Relaxed structures: Zr5CuSn3

In Zr5CuSn3, every Cu atom was replaced by Si, Ag or Au. Each began in the structure of Zr5CuSn3, and the atoms and the lattice relaxed within its symmetry.

Zr5AuSn3 (P63/mcm), relaxed in r2SCAN (VASP):
{"group": "P6_3/mcm", "cell": {"a": 8.746, "c": 5.935}, "sites": [["Au", "2b", 0, 0, 0], ["Sn", "6g", 0, 0.3834, 0.75], ["Zr", "4d", "1/3", "2/3", 0], ["Zr", "6g", 0, 0.2766, 0.25]]}

Zr5AuSn3 (P63/mcm), relaxed in PBEsol (VASP):
{"group": "P6_3/mcm", "cell": {"a": 8.668, "c": 5.865}, "sites": [["Au", "2b", 0, 0, 0], ["Sn", "6g", 0, 0.3824, 0.75], ["Zr", "4d", "1/3", "2/3", 0], ["Zr", "6g", 0, 0.2773, 0.25]]}

Zr5SiSn3 (P63/mcm), held on the lattice of Zr5CuSn3, relaxed in r2SCAN (VASP):
{"group": "P6_3/mcm", "cell": {"a": 8.647, "c": 5.879}, "sites": [["Si", "2b", 0, 0, 0], ["Sn", "6g", 0, 0.3945, 0.75], ["Zr", "4d", "1/3", "2/3", 0], ["Zr", "6g", 0, 0.258, 0.25]]}

Zr5SiSn3 (P63/mcm), held on the lattice of Zr5CuSn3, relaxed in PBEsol (VASP):
{"group": "P6_3/mcm", "cell": {"a": 8.57, "c": 5.813}, "sites": [["Si", "2b", 0, 0, 0], ["Sn", "6g", 0, 0.3933, 0.75], ["Zr", "4d", "1/3", "2/3", 0], ["Zr", "6g", 0, 0.2595, 0.25]]}
